Monoclinic TaRe3S5Te3 from first principles

TaRe3S5Te3 was built from TaW3S5Te3 (Pm; itself made from WS2 by substitution) by replacing W by Re.

Structure relaxed by r2SCAN+D3(BJ) in the program VASP. Also run on that structure: the hybrid HSE06+D3(BJ) (VASP). Relaxed separately: rev-vdW-DF2 (Quantum ESPRESSO).

Computing times, on virtual CPUs of a shared AMD EPYC server
Method | k-points | One run
r2SCAN+D3(BJ) (VASP) | 6×10×3 | not given
r2SCAN+D3(BJ) (GPAW) | 6×10×3 | 8 min on 8 CPUs
rev-vdW-DF2 (Quantum ESPRESSO) | 6×10×3 | not given
MS-B86bl (VASP) | 6×10×3 | not given
HSE06+D3(BJ) (VASP) | 6×10×4 | not given
One run is the wall time to compute the 12-atom cell from scratch, at fixed geometry with those k-points, plus any analysis of its bands, orbitals and charges, which differs between methods. HSE06+D3(BJ) (VASP) takes its exact exchange from every second k-point along each axis.

The formation energy's elemental references include the S8 molecule. HSE06+D3(BJ) tends to make a metal's bands too wide and its moments too large, so a GGA is often nearer to measurement. The density of states is a broadened average over interpolated bands, and can be 20% or more from the value at the Fermi level itself.

Method | Formation energy (eV/atom) | Volume per atom (Å³) | Density of states within 0.4 eV of E_F (states/eV per atom)
r2SCAN+D3(BJ) | −0.510 | 20.71 | 0.25
HSE06+D3(BJ) | n/a | n/a | 0.15
rev-vdW-DF2 | −0.466 | 20.75 | 0.28

It has no band gap in r2SCAN+D3(BJ), and the states at the Fermi level are mainly Re d. It has none in HSE06+D3(BJ) either.

The crystal is monoclinic (Pm). Its primitive cell in POSCAR format:
TaRe3S5Te3
1.0
5.7674 0 0.1849
0 3.2355 0
0.4293 0 13.3298
S Te Ta Re
5 3 1 3
Direct
0.2949 0 0.8378
0.1763 0.5 0.3744
0.8078 0.5 0.6226
0.7225 0 0.1483
0.695 0 0.3778
0.3243 0 0.6126
0.2139 0.5 0.114
0.7702 0.5 0.902
0.3792 0 0.2633
0.0785 0.5 0.7446
0.8652 0.5 0.2605
0.6722 0 0.7422